Ag3Fe2TaO6 (C2/m)

The starting structure is that of Li3Zn2SbO6 (C2/m), with Zn replaced by Fe, Sb replaced by Ta, and Li replaced by Ag.

VASP relaxed the atoms and the lattice in PBE+U, with PBE PAW potentials (O, Fe_pv, Ag, Ta_pv), a 520 eV cutoff, Gaussian smearing of 0.05 eV, U = 5.3 eV on Fe d and 5×5×4 k-points along the computed cell's own vectors. r2SCAN was run once at that geometry, with no U, from the same starting spins. The spins are collinear and spin–orbit coupling is left out, so no moment has an orbital part. An atom's moment is the part within a sphere round it, so the atoms' moments needn't add up to the cell's. In a test, such moments on V to Ni lay typically 0.2 to 0.4 μB from measured ordered moments. In a test, a search of spin orders like the one below ended with antiparallel spins for three in four known antiferromagnets, and with parallel ones for seven in eight ferromagnets.

Computing times, on virtual CPUs of a shared server
Method | k-points | Work | Runs | Total CPU time
PBE+U (VASP) | 5×5×4 | 1 cell of 12 atoms, relaxed | 18 | 19 h
r2SCAN (VASP) | 5×5×4 | 1 cell of 12 atoms, fixed geometry | 1 | 46 min
A total includes any relaxation, mostly from another method's geometry, and further runs for band edges, spin states, other properties or references, whose cells and meshes can differ.

A machine-learned potential finds that the relaxed structure, once disturbed, distorts and gains about 120 meV per atom or more. The atoms moved far, or the cell changed much in shape, as it relaxed. So its bonds may not be those of the starting structure. The PBE+U formation energy is against the pure elements, each relaxed by the same method but with no U on Fe. It includes the fitted corrections of Wang et al. (2021) that the Materials Project uses: −0.687 eV for each O and −2.256 eV for each Fe. In a test on known compounds, such values lay typically 0.05 eV per atom from measured enthalpies, and over 0.18 in one case of ten. It doesn't show whether the crystal is stable against other compounds.

The crystal is monoclinic (C2/m). Its 12-atom cell in JSON:
{"lattice_angstrom": [[2.7333, -4.6933, -0.2825], [2.7333, 4.6933, -0.2825], [-2.4895, 0.0, 6.2841]], "species": ["O", "O", "O", "O", "O", "O", "Fe", "Fe", "Ag", "Ag", "Ag", "Ta"], "fractional": [[0.1158, 0.426, 0.1761], [0.1833, 0.1833, 0.8032], [0.8842, 0.574, 0.8239], [0.426, 0.1158, 0.1761], [0.8167, 0.8167, 0.1968], [0.574, 0.8842, 0.8239], [0.6647, 0.3353, 0.0], [0.3353, 0.6647, 0.0], [0.8249, 0.1751, 0.5], [0.1751, 0.8249, 0.5], [0.5, 0.5, 0.5], [0.0, 0.0, 0.0]]}

Spin moments in μB, in the same order of atoms:
PBE+U: −0.01 0.00 0.01 0.01 0.00 −0.01 3.72 −3.72 0.01 −0.01 0.00 0.00
r2SCAN: −0.02 0.00 0.02 0.02 0.00 −0.02 3.67 −3.67 0.01 −0.01 0.00 0.00

Net spin moment of the 12-atom cell: PBE+U gives 0.00 μB, r2SCAN gives 0.00 μB
Formation energy: PBE+U gives −1.524 eV/atom
Volume: PBE+U gives 12.89 Å³ per atom

In PBE+U the state given has antiparallel spins that cancel, and a gap at the computed k-points. Its spins started with sizes of 5 μB on Fe. The crystal was first relaxed from a start with parallel spins, and two other patterns of signs were then tried at that geometry. The lower lay 5 meV per atom of Fe below the first state, so it was relaxed in its turn and is the one given. The first had parallel spins, with a net moment of 8.00 μB for this cell. So small a difference leaves the true order open. The relaxation kept the symmetry of the atoms and their starting spins. Any distortions of under 0.02 Å were then averaged out.